Relaxed structures: Al3N2As

Films of Al3N2As with (11-20) faces were cut to different thicknesses. Each has the bulk's composition, and bare surfaces. Indices refer to the conventional cell of the ordered crystal (P3m1). The in-plane lattice was held at the bulk's, and all atoms relaxed.

The (11-20) surface of Al3N2As (P3m1), 4.9 Å film, relaxed in PBEsol (GPAW):
18
Lattice="8.7428 0 0 0 5.6954 0 0 0 16.2681" pbc="T T F"
As 8.043 0.764 5.816
Al 0.462 2.769 6.435
N 2.269 2.985 6.635
N 4.795 4.875 6.648
Al 5.694 0.767 6.75
Al 2.994 4.653 6.782
N 2.209 0.137 8.134
Al 0.26 0.242 8.134
N 4.941 1.933 8.134
Al 2.919 1.967 8.134
Al 5.415 3.833 8.134
As 7.871 3.826 8.134
Al 5.694 0.767 9.518
Al 2.994 4.653 9.486
N 2.269 2.985 9.633
N 4.795 4.875 9.62
Al 0.462 2.769 9.833
As 8.043 0.764 10.452

The (11-20) surface of Al3N2As (P3m1), 6.5 Å film, relaxed in PBEsol (GPAW):
24
Lattice="8.7428 0 0 0 5.6954 0 0 0 17.9022" pbc="T T F"
As 8.053 0.764 5.641
Al 0.45 2.738 6.374
N 2.234 3.017 6.69
N 4.829 4.863 6.759
Al 5.783 0.728 6.871
Al 3.034 4.645 6.883
Al 0.329 0.175 7.87
N 2.249 0.123 8.132
N 4.887 1.901 8.109
Al 2.902 1.951 8.075
Al 5.439 3.767 8.122
As 7.893 3.806 8.055
Al 5.439 0.919 9.78
As 7.893 0.958 9.847
N 2.249 2.971 9.77
N 4.887 4.749 9.793
Al 2.902 4.799 9.828
Al 0.329 3.022 10.033
Al 3.034 1.797 11.019
Al 5.783 3.575 11.031
N 4.829 2.015 11.143
N 2.234 0.169 11.212
Al 0.45 5.586 11.528
As 8.053 3.611 12.262

The (11-20) surface of Al3N2As (P3m1), 8.2 Å film, relaxed in PBEsol (GPAW):
30
Lattice="8.7428 0 0 0 5.6954 0 0 0 19.5362" pbc="T T F"
As 8.071 0.732 5.585
Al 0.517 2.707 6.254
N 2.278 2.997 6.69
N 4.847 4.886 6.78
Al 5.81 0.743 6.89
Al 3.057 4.638 6.884
Al 0.322 0.14 7.811
As 7.899 3.766 7.868
Al 2.916 1.953 8.121
N 2.235 0.112 8.154
N 4.895 1.917 8.167
Al 5.442 3.792 8.173
Al 5.388 0.935 9.768
As 7.881 0.917 9.768
N 2.323 2.906 9.768
Al 0.394 2.962 9.768
N 4.807 4.746 9.768
Al 2.842 4.809 9.768
N 2.235 0.112 11.382
N 4.895 1.917 11.369
Al 2.916 1.953 11.415
Al 5.442 3.792 11.363
Al 0.322 0.14 11.725
As 7.899 3.766 11.668
Al 5.81 0.743 12.647
Al 3.057 4.638 12.653
N 2.278 2.997 12.846
N 4.847 4.886 12.756
Al 0.517 2.707 13.282
As 8.071 0.732 13.951

The (11-20) surface of Al3N2As (P3m1), 9.8 Å film, relaxed in PBEsol (GPAW):
36
Lattice="8.7428 0 0 0 5.6954 0 0 0 21.1703" pbc="T T F"
As 8.106 0.726 5.505
Al 0.553 2.688 6.207
N 2.298 2.997 6.701
N 4.877 4.893 6.828
Al 5.871 0.737 6.936
Al 3.09 4.634 6.897
Al 0.361 0.121 7.713
As 7.894 3.772 7.779
Al 2.932 1.941 8.122
N 2.254 0.102 8.158
N 4.904 1.919 8.192
Al 5.458 3.786 8.208
As 7.87 0.904 9.607
Al 0.358 2.946 9.675
Al 5.38 0.934 9.804
N 2.28 2.91 9.779
N 4.8 4.75 9.823
Al 2.843 4.803 9.803
N 4.8 1.902 11.347
N 2.28 0.062 11.391
Al 2.843 1.955 11.368
Al 5.38 3.782 11.366
Al 0.358 0.098 11.495
As 7.87 3.751 11.563
Al 5.458 0.939 12.962
N 2.254 2.949 13.012
Al 2.932 4.789 13.048
N 4.904 4.767 12.979
As 7.894 0.924 13.392
Al 0.361 2.969 13.457
Al 5.871 3.585 14.235
Al 3.09 1.787 14.273
N 4.877 2.046 14.342
N 2.298 0.149 14.469
Al 0.553 5.536 14.964
As 8.106 3.574 15.665
